Relaxed structures: CuZn2ScS4

In CuZn2ScS4, a fraction x of the Zn atoms was replaced by Cd. Every composition used one cell of 8 atoms with 2 of these sites, and the atoms and the lattice relaxed.

CuZn2ScS4 (I-42m), relaxed in PBEsol (Quantum ESPRESSO):
{"group": "I-42m", "cell": {"a": 5.334, "c": 11.095}, "sites": [["Cu", "2b", 0, 0, 0.5], ["S", "8i", 0.2375, 0.2375, 0.3721], ["Sc", "2a", 0, 0, 0], ["Zn", "4d", 0, 0.5, 0.25]]}
